Relaxed structures: InSe

In a sheet of InSe, every Se atom was replaced by S or Te. Each began in the structure of InSe, and the atoms and the in-plane lattice relaxed within its symmetry.

A sheet of InSe, relaxed in revPBE+D3(BJ) (CP2K):
4
Lattice="4.0419 0 0 -2.0209 5.5728 0 0 0 16.0865" pbc="T T F"
Se 2.021 2.434 6.319
In 0 1.351 7.706
In 2.021 4.222 8.38
Se 0 3.139 9.767

A sheet of InS, relaxed in LDA (VASP):
4
Lattice="3.8379 0 0 -1.9189 5.4252 0 0 0 16.1973" pbc="T T F"
S 1.919 2.354 6.552
In 0 1.324 7.783
In 1.919 4.101 8.415
S 0 3.071 9.645

A sheet of InTe, relaxed in LDA (VASP):
4
Lattice="4.2402 0 0 -2.1201 5.5878 0 0 0 16.5367" pbc="T T F"
Te 2.12 2.396 6.415
In 0 1.329 7.947
In 2.12 4.259 8.59
Te 0 3.192 10.121

A sheet of InTe, relaxed in r2SCAN (GPAW):
4
Lattice="4.3184 0 0 -2.1592 5.6536 0 0 0 16.5367" pbc="T T F"
Te 2.159 2.423 6.402
In 0 1.347 7.929
In 2.159 4.307 8.607
Te 0 3.231 10.134

A sheet of InTe, relaxed in revPBE+D3(BJ) (CP2K):
4
Lattice="4.3046 0 0 -2.1523 5.6627 0 0 0 16.5367" pbc="T T F"
Te 2.152 2.45 6.358
In 0 1.352 7.927
In 2.152 4.311 8.61
Te 0 3.212 10.179

A sheet of InS, held on the lattice of InSe, relaxed in LDA (VASP):
4
Lattice="3.9704 0 0 -1.9852 5.489 0 0 0 16.0865" pbc="T T F"
S 1.985 2.332 6.551
In 0 1.341 7.748
In 1.985 4.148 8.339
S 0 3.157 9.536

A sheet of InS, held on the lattice of InSe, relaxed in r2SCAN (GPAW):
4
Lattice="4.0424 0 0 -2.0212 5.5536 0 0 0 16.0865" pbc="T T F"
S 2.021 2.356 6.545
In 0 1.361 7.738
In 2.021 4.193 8.349
S 0 3.198 9.541
